Relaxed structures: Sr2N

Films of Sr2N with (11-20) faces were cut to different thicknesses. Each has the bulk's composition, and bare surfaces. The in-plane lattice was held at the bulk's, and all atoms relaxed.

The (11-20) surface of Sr2N (R-3m), 3.8 Å film, relaxed in PBEsol (Quantum ESPRESSO):
6
Lattice="7.2273 0.001 0 -1.9882 6.2559 0 0 0 14.8989" pbc="T T F"
Sr 0.745 1.942 6.4
Sr 4.495 4.314 6.4
N -0.994 3.128 7.434
N 0 0 7.465
Sr 5.489 1.186 8.499
Sr -0.25 5.07 8.499

The (11-20) surface of Sr2N (R-3m), 5.7 Å film, relaxed in PBEsol (Quantum ESPRESSO):
9
Lattice="7.2273 0.001 0 -1.9882 6.2559 0 0 0 16.7978" pbc="T T F"
Sr 0.768 1.673 6.5
Sr 4.472 4.584 6.5
N -0.994 3.128 6.827
N 0 0 8.399
Sr 5.192 1.6 8.399
Sr 0.047 4.657 8.399
N -0.994 3.128 9.971
Sr 0.768 1.673 10.297
Sr 4.472 4.584 10.297

The (11-20) surface of Sr2N (R-3m), 7.6 Å film, relaxed in PBEsol (Quantum ESPRESSO):
12
Lattice="7.2273 0.001 0 -1.9882 6.2559 0 0 0 18.6967" pbc="T T F"
Sr 0.715 1.716 6.424
Sr 4.525 4.541 6.424
N -0.994 3.128 7.113
N 0 0 8.063
Sr 5.263 1.529 8.537
Sr -0.024 4.728 8.537
Sr 0.97 1.6 10.16
Sr 4.269 4.657 10.16
N -0.994 3.128 10.634
N 0 0 11.584
Sr 5.519 1.413 12.273
Sr -0.28 4.844 12.273

The (11-20) surface of Sr2N (R-3m), 9.5 Å film, relaxed in PBEsol (Quantum ESPRESSO):
15
Lattice="7.2273 0.001 0 -1.9882 6.2559 0 0 0 20.5956" pbc="T T F"
Sr 0.769 1.671 6.476
Sr 4.471 4.586 6.476
N -0.994 3.128 6.898
N 0 0 8.278
Sr 5.217 1.622 8.424
Sr 0.022 4.635 8.424
Sr 0.903 1.502 10.298
N -0.994 3.128 10.298
Sr 4.336 4.755 10.298
Sr 5.217 1.622 12.172
Sr 0.022 4.635 12.172
N 0 0 12.318
N -0.994 3.128 13.698
Sr 0.769 1.671 14.12
Sr 4.471 4.586 14.12
